Crystal record: Hf3Zr3As3PN2 (Cm)

Hf3Zr3As3PN2 was modelled from HfZrAsP (R3m) by replacing 66.7% of the P by N in an ordered pattern.

Structure relaxed by r2SCAN in a DFT program. Relaxed separately: PBEsol and the machine-learned potential PET-OMAD-S.

Computing times, on virtual CPUs of a shared AMD EPYC server
Method | k-points | One run
r2SCAN | 7×7×5 | 3.5 min on 1 CPU
PBEsol | 7×7×5 | 2.2 min on 1 CPU
PET-OMAD-S | n/a | under 1 s on 1 CPU
One run is the wall time to compute the 12-atom cell from scratch, at fixed geometry with those k-points, plus any analysis of its bands, orbitals and charges, which differs between methods.

The formation energy's elemental references include orthorhombic P. The density of states is a broadened average over interpolated bands, and can be 20% or more from the value at the Fermi level itself.

Property | r2SCAN | PBEsol | PET-OMAD-S
Formation energy (eV/atom) | −1.416 | −1.365 | −1.358
Volume per atom (Å³) | 16.76 | 16.31 | 16.42
Bulk modulus (GPa) | n/a | 166 | 154
Density of states within 0.4 eV of E_F (states/eV per atom) | 0.16 | 0.16 | n/a
Shear modulus (GPa) | n/a | 106 | 95
Debye temperature from elasticity (K) | n/a | 440 | 418

It has no band gap in r2SCAN, and the states at the Fermi level are mainly Hf d and Zr d.

At 0 K, r2SCAN finds no imaginary vibration at the zone centre. Its r2SCAN energy of mixing from HfZrAsP and HfZrAsN in the R3m structure is +51 meV/atom.

data_Hf3Zr3As3PN2
_symmetry_space_group_name_H-M 'Cm'
_symmetry_Int_Tables_number 8
_cell_length_a 6.115
_cell_length_b 10.593
_cell_length_c 6.536
_cell_angle_alpha 90
_cell_angle_beta 108.2
_cell_angle_gamma 90
loop_
_atom_site_label
_atom_site_fract_x
_atom_site_fract_y
_atom_site_fract_z
N1 0.4326 0.1671 0.7986
P1 0.9284 0 0.7816
As1 0.253 0.1642 0.2665
As2 0.7623 0 0.2756
Zr1 0.0293 0.1757 0.5633
Zr2 0.5045 0 0.5636
Hf1 0.314 0.3231 0.9762
Hf2 0.349 0 0.9763